Trigonal KRuO3 from first principles

The starting structure is a calculated one from the Open Quantum Materials Database.

How was it computed?
We optimised the atoms and lattice with plane-wave r2SCAN in VASP, keeping the symmetry. For comparison we relaxed it with PBEsol (Quantum ESPRESSO) and the machine-learned potential MACE-MPA-0.

Computing times, on virtual CPUs of a shared Intel Xeon server
Method | k-points | One run
r2SCAN (VASP) | 8×8×8 | not given
r2SCAN (GPAW) | 8×8×8 | 12 min on 8 CPUs
PBEsol (Quantum ESPRESSO) | 8×8×8 | not given
OFR2 (VASP) | 8×8×8 | not given
r2SCAN+rVV10 (VASP) | 8×8×8 | not given
MACE-MPA-0 | n/a | under 1 s on 1 CPU
PBEsol+DMFT (w2dynamics) | 8×8×8 | not given
One run is the wall time to compute the 10-atom cell from scratch, at fixed geometry with those k-points, plus any analysis of its bands, orbitals and charges, which differs between methods. DMFT's k-points and times are for primitive cells, which can have fewer atoms, and one run covers its bands and all the iterations of its loop.

The density of states is a broadened average over interpolated bands, and can be 20% or more from the value at the Fermi level itself. A review of the runs doubts the density of states, as the average over energy may be far from the value at the Fermi level itself, and can even change the other way.

What does the calculation predict?
Method | Formation energy (eV/atom) | Volume per atom (Å³) | Bulk modulus (GPa) | Density of states at E_F (states/eV per atom)
r2SCAN | −1.381 | 14.37 | n/a | 0.48
PBEsol | −1.298 | 14.33 | n/a | 0.62
MACE-MPA-0 | −1.360 | 15.46 | 60 | n/a

It has no band gap in r2SCAN, and the states at the Fermi level are mainly Ru d and O p. Dynamical mean-field theory (PBEsol+DMFT in w2dynamics; U = 4.8 eV and J = 0.62 eV on Ru d; a static U of 8 eV on O p) describes the paramagnet at 600 K. Such results depend on U and J, and some true Mott insulators stay metals. The paramagnet is a Fermi liquid. It has a mass enhancement of 1.3 and no large unscreened d moment.

What is known of its stability?
At 0 K, MACE-MPA-0 finds no imaginary vibration in a supercell of 80 atoms.

Where are the atoms?
data_KRuO3
_symmetry_space_group_name_H-M 'R-3'
_symmetry_Int_Tables_number 148
_cell_length_a 5.373
_cell_length_b 5.373
_cell_length_c 17.242
_cell_angle_alpha 90
_cell_angle_beta 90
_cell_angle_gamma 120
loop_
_atom_site_label
_atom_site_fract_x
_atom_site_fract_y
_atom_site_fract_z
O1 0.5518 0.0021 0.0662
K1 0 0 0.1305
Ru1 0 0 0.3342